Relaxed structures: Ir

The crystal structure of Ir was changed from fcc to bcc or hcp. The composition was held, and the atoms and the lattice relaxed within each structure's symmetry.

Ir (Im-3m), spin-polarized, unstable to distortion according to a learned potential, relaxed in PBE (VASP):
{"group": "Im-3m", "cell": {"a": 3.115}, "sites": [["Ir", "2a", 0, 0, 0]]}
